Ti2Nb2FeAl7 (Imm2)

Ti2Nb2FeAl7 was built from Ti2Ta2CoAl7 (Imm2; itself made from TiAl2 by substitution) by replacing Ta by Nb, then replacing Co by Fe.

r2SCAN: meta-GGA DFT (VASP), gave the structure
PBEsol: plane-wave DFT (VASP), relaxed for itself
PET-OMat-S: machine-learned potential, relaxed for itself
TASK: meta-GGA DFT (VASP), at the r2SCAN geometry

Computing times, on virtual CPUs of a shared Intel Xeon server
Method | k-points | One run
r2SCAN (VASP) | 8×8×8 | 3.5 min on 12 CPUs
PBEsol (VASP) | 8×8×8 | 2 min on 4 CPUs
TASK (VASP) | 8×8×8 | 32 min on 6 CPUs
PET-OMat-S | n/a | under 1 s on 1 CPU
One run is the wall time to compute the 12-atom cell from scratch, at fixed geometry with those k-points, plus any analysis of its bands, orbitals and charges, which differs between methods.

The properties listed below are for a state with no moment on Fe. TASK is a meta-GGA for band gaps, whose exchange depends strongly on the kinetic energy density, with LDA correlation. The density of states is a broadened average over interpolated bands, and can be 20% or more from the value at the Fermi level itself.

Orthorhombic, Imm2 (No. 44), with a = 3.884 Å, b = 3.962 Å, c = 23.801 Å
Al 2a (0, 0, 0.4233), 2a (0, 0, 0.2499), 2a (0, 0, 0.7500), 2b (0, 1/2, 0.3402), 2b (0, 1/2, 0.1600), 2b (0, 1/2, 0.0009), 2a (0, 0, 0.5765)
Ti 2a (0, 0, 0.9270), 2a (0, 0, 0.0752)
Fe 2b (0, 1/2, 0.4962)
Nb 2b (1/2, 0, 0.1696), 2b (1/2, 0, 0.3312)

Formation energy (eV/atom): r2SCAN gives −0.354, PBEsol gives −0.353, PET-OMat-S gives −0.360
Volume per atom (Å³): r2SCAN gives 15.26, PBEsol gives 15.11, PET-OMat-S gives 15.68
Bulk modulus (GPa): PET-OMat-S gives 120
Density of states within 0.4 eV of E_F (states/eV per atom): r2SCAN gives 0.55, PBEsol gives 0.62, TASK gives 0.50

It has no band gap in r2SCAN, and the states at the Fermi level are mainly Ti d, Fe d and Nb d.

At 0 K, PET-OMat-S finds no imaginary vibration in a supercell of 48 atoms.